Relaxed structures: Zr6PdSn2

In Zr6PdSn2, one Sn atom in 6 was replaced by In, Sb or Bi. All runs used one cell of 27 atoms, in which the atoms and the lattice relaxed.

Zr6PdSn2 (P31m), relaxed in r2SCAN:
{"group": "P31m", "cell": {"a": 8.016, "c": 3.573}, "sites": [["Pd", "1a", 0, 0, 0], ["Sn", "2b", "1/3", "2/3", 0.5002], ["Zr", "3c", 0, 0.2547, 0.4999], ["Zr", "3c", 0, 0.598, 0]]}

Zr6PdSn2 (P31m), relaxed in PBEsol:
{"group": "P31m", "cell": {"a": 7.939, "c": 3.529}, "sites": [["Pd", "1a", 0, 0, 0], ["Sn", "2b", "1/3", "2/3", 0.4998], ["Zr", "3c", 0, 0.4014, 0], ["Zr", "3c", 0, 0.7438, 0.5001]]}

Zr6PdSn2 (started in P31m), relaxed in HSE06:
{"group": "P-62m", "cell": {"a": 8.008, "c": 3.551}, "sites": [["Pd", "1b", 0, 0, 0.5], ["Sn", "2c", "1/3", "2/3", 0], ["Zr", "3f", 0, 0.7456, 0], ["Zr", "3g", 0, 0.4017, 0.5]]}

Zr6PdSn2 (started in P31m), relaxed in HISS:
{"group": "P-62m", "cell": {"a": 7.999, "c": 3.553}, "sites": [["Pd", "1b", 0, 0, 0.5], ["Sn", "2c", "1/3", "2/3", 0], ["Zr", "3f", 0, 0.7463, 0], ["Zr", "3g", 0, 0.4018, 0.5]]}

In substituting for Sn in Zr6PdSn2 (P31m), 1 in 6, relaxed in r2SCAN:
{"group": "R3", "cell": {"a": 13.948, "c": 10.629}, "sites": [["In", "3a", 0, 0, 0.5001], ["Pd", "9b", 0.0003, 0.6675, 0], ["Sn", "3a", 0, 0, 0.1725], ["Sn", "3a", 0, 0, 0.8273], ["Sn", "9b", 0.0002, 0.3349, 0.4999], ["Zr", "9b", 0.0841, 0.5812, 0.1667], ["Zr", "9b", 0.0846, 0.8373, 0.1674], ["Zr", "9b", 0.0847, 0.837, 0.8326], ["Zr", "9b", 0.197, 0.0644, 0.9997], ["Zr", "9b", 0.1977, 0.4643, 0.0022], ["Zr", "9b", 0.1981, 0.4644, 0.3315]]}

In substituting for Sn in Zr6PdSn2 (P31m), 1 in 6, relaxed in PBEsol:
{"group": "R3", "cell": {"a": 13.802, "c": 10.514}, "sites": [["In", "3a", 0, 0, 0.5], ["Pd", "9b", 0.0002, 0.6673, 0], ["Sn", "3a", 0, 0, 0.1715], ["Sn", "3a", 0, 0, 0.8283], ["Sn", "9b", 0.0002, 0.3345, 0.4999], ["Zr", "9b", 0.0849, 0.5807, 0.1668], ["Zr", "9b", 0.0851, 0.8382, 0.1673], ["Zr", "9b", 0.0853, 0.838, 0.8327], ["Zr", "9b", 0.1978, 0.065, 0.9998], ["Zr", "9b", 0.1983, 0.4644, 0.0015], ["Zr", "9b", 0.1984, 0.4645, 0.3321]]}

In substituting for Sn in Zr6PdSn2 (P31m), 1 in 6, relaxed in HSE06:
{"group": "R3", "cell": {"a": 13.958, "c": 10.527}, "sites": [["In", "3a", 0, 0, 0.5002], ["Pd", "9b", 0.0006, 0.668, 0], ["Sn", "3a", 0, 0, 0.1737], ["Sn", "3a", 0, 0, 0.8261], ["Sn", "9b", 0.0002, 0.3354, 0.4999], ["Zr", "9b", 0.0838, 0.5813, 0.1667], ["Zr", "9b", 0.0844, 0.8373, 0.1676], ["Zr", "9b", 0.0846, 0.837, 0.8324], ["Zr", "9b", 0.1965, 0.0647, 0.9992], ["Zr", "9b", 0.1978, 0.4637, 0.0036], ["Zr", "9b", 0.1984, 0.464, 0.3306]]}

In substituting for Sn in Zr6PdSn2 (P31m), 1 in 6, relaxed in HISS:
{"group": "R3", "cell": {"a": 13.948, "c": 10.528}, "sites": [["In", "3a", 0, 0, 0.1668], ["Pd", "9b", 0.0006, 0.668, 0.6667], ["Sn", "3a", 0, 0, 0.4928], ["Sn", "3a", 0, 0, 0.8404], ["Sn", "9b", 0.0002, 0.3354, 0.1666], ["Zr", "9b", 0.0835, 0.5816, 0.8334], ["Zr", "9b", 0.0842, 0.8368, 0.8343], ["Zr", "9b", 0.0844, 0.8365, 0.499], ["Zr", "9b", 0.1966, 0.0648, 0.6659], ["Zr", "9b", 0.1977, 0.4638, 0.6701], ["Zr", "9b", 0.1984, 0.4641, 0.9974]]}

Sb substituting for Sn in Zr6PdSn2 (P31m), 1 in 6, relaxed in r2SCAN:
{"group": "R3", "cell": {"a": 13.803, "c": 10.839}, "sites": [["Pd", "9b", 0.0002, 0.6665, 0.3334], ["Sb", "3a", 0, 0, 0.4998], ["Sn", "3a", 0, 0, 0.1635], ["Sn", "3a", 0, 0, 0.8365], ["Sn", "9b", 0.0005, 0.3338, 0.1666], ["Zr", "9b", 0.0843, 0.5818, 0.8333], ["Zr", "9b", 0.0845, 0.8358, 0.4998], ["Zr", "9b", 0.0846, 0.5819, 0.5003], ["Zr", "9b", 0.1966, 0.064, 0.6667], ["Zr", "9b", 0.1968, 0.0641, 0.3332], ["Zr", "9b", 0.1988, 0.4667, 0.6668]]}

Sb substituting for Sn in Zr6PdSn2 (P31m), 1 in 6, relaxed in PBEsol:
{"group": "R3", "cell": {"a": 13.673, "c": 10.697}, "sites": [["Pd", "9b", 0.0001, 0.667, 0.3334], ["Sb", "3a", 0, 0, 0.1665], ["Sn", "3a", 0, 0, 0.5032], ["Sn", "3a", 0, 0, 0.8302], ["Sn", "9b", 0.0005, 0.3338, 0.8333], ["Zr", "9b", 0.0848, 0.5812, 0.4999], ["Zr", "9b", 0.0849, 0.8369, 0.1664], ["Zr", "9b", 0.0851, 0.5814, 0.1671], ["Zr", "9b", 0.1969, 0.0643, 0.3334], ["Zr", "9b", 0.197, 0.0645, 0.9998], ["Zr", "9b", 0.1989, 0.4662, 0.3335]]}

Sb substituting for Sn in Zr6PdSn2 (P31m), 1 in 6, relaxed in HSE06:
{"group": "R3", "cell": {"a": 13.792, "c": 10.763}, "sites": [["Pd", "9b", 0.0001, 0.6663, 0.3333], ["Sb", "3a", 0, 0, 0.4997], ["Sn", "3a", 0, 0, 0.1636], ["Sn", "3a", 0, 0, 0.8366], ["Sn", "9b", 0.0001, 0.333, 0.5], ["Zr", "9b", 0.0842, 0.5819, 0.8334], ["Zr", "9b", 0.0843, 0.8357, 0.4997], ["Zr", "9b", 0.0845, 0.8358, 0.8336], ["Zr", "9b", 0.1963, 0.0642, 0.6662], ["Zr", "9b", 0.1966, 0.0644, 0.3335], ["Zr", "9b", 0.1992, 0.4667, 0.6669]]}

Sb substituting for Sn in Zr6PdSn2 (P31m), 1 in 6, relaxed in HISS:
{"group": "R3", "cell": {"a": 13.777, "c": 10.773}, "sites": [["Pd", "9b", 0.0004, 0.6671, 0.6667], ["Sb", "3a", 0, 0, 0.4997], ["Sn", "3a", 0, 0, 0.1637], ["Sn", "3a", 0, 0, 0.8365], ["Sn", "9b", 0.0001, 0.3331, 0.5], ["Zr", "9b", 0.084, 0.5821, 0.8335], ["Zr", "9b", 0.0841, 0.8353, 0.4997], ["Zr", "9b", 0.0842, 0.8353, 0.8335], ["Zr", "9b", 0.1963, 0.0642, 0.6661], ["Zr", "9b", 0.1966, 0.0644, 0.3336], ["Zr", "9b", 0.1992, 0.4669, 0.667]]}

Bi substituting for Sn in Zr6PdSn2 (P31m), 1 in 6, relaxed in r2SCAN:
{"group": "R3", "cell": {"a": 13.829, "c": 10.867}, "sites": [["Bi", "3a", 0, 0, 0.4999], ["Pd", "9b", 0, 0.6664, 0], ["Sn", "3a", 0, 0, 0.1633], ["Sn", "3a", 0, 0, 0.8368], ["Sn", "9b", 0.0017, 0.3345, 0.1666], ["Zr", "9b", 0.0824, 0.5815, 0.167], ["Zr", "9b", 0.0844, 0.8355, 0.1663], ["Zr", "9b", 0.0846, 0.5816, 0.5], ["Zr", "9b", 0.1984, 0.4663, 0.6667], ["Zr", "9b", 0.1991, 0.0649, 0.3298], ["Zr", "9b", 0.1992, 0.0652, 0.6703]]}

Bi substituting for Sn in Zr6PdSn2 (P31m), 1 in 6, relaxed in PBEsol:
{"group": "R3", "cell": {"a": 13.701, "c": 10.72}, "sites": [["Bi", "3a", 0, 0, 0.1665], ["Pd", "9b", 0, 0.6667, 0], ["Sn", "3a", 0, 0, 0.5032], ["Sn", "3a", 0, 0, 0.8301], ["Sn", "9b", 0.0016, 0.3344, 0.8333], ["Zr", "9b", 0.0828, 0.5809, 0.8336], ["Zr", "9b", 0.085, 0.8367, 0.8332], ["Zr", "9b", 0.0851, 0.5811, 0.1666], ["Zr", "9b", 0.1985, 0.4661, 0.3333], ["Zr", "9b", 0.1992, 0.4671, 0.6633], ["Zr", "9b", 0.1993, 0.467, 0.0034]]}

Bi substituting for Sn in Zr6PdSn2 (P31m), 1 in 6, relaxed in HSE06:
{"group": "R3", "cell": {"a": 13.818, "c": 10.785}, "sites": [["Bi", "3a", 0, 0, 0.4998], ["Pd", "9b", 0.0007, 0.6673, 0.3333], ["Sn", "3a", 0, 0, 0.1629], ["Sn", "3a", 0, 0, 0.8372], ["Sn", "9b", 0.002, 0.3347, 0.1666], ["Zr", "9b", 0.0825, 0.5817, 0.1671], ["Zr", "9b", 0.0843, 0.5823, 0.8326], ["Zr", "9b", 0.0845, 0.5818, 0.5003], ["Zr", "9b", 0.1985, 0.466, 0.6667], ["Zr", "9b", 0.1987, 0.0651, 0.329], ["Zr", "9b", 0.1989, 0.0651, 0.671]]}

Bi substituting for Sn in Zr6PdSn2 (P31m), 1 in 6, relaxed in HISS:
{"group": "R3", "cell": {"a": 13.801, "c": 10.795}, "sites": [["Bi", "3a", 0, 0, 0.1665], ["Pd", "9b", 0.0008, 0.6674, 0], ["Sn", "3a", 0, 0, 0.5037], ["Sn", "3a", 0, 0, 0.8297], ["Sn", "9b", 0.0019, 0.3346, 0.8333], ["Zr", "9b", 0.0824, 0.582, 0.8339], ["Zr", "9b", 0.084, 0.5825, 0.4991], ["Zr", "9b", 0.0843, 0.5822, 0.1671], ["Zr", "9b", 0.1985, 0.4662, 0.3334], ["Zr", "9b", 0.1986, 0.065, 0.9959], ["Zr", "9b", 0.1988, 0.0651, 0.3374]]}
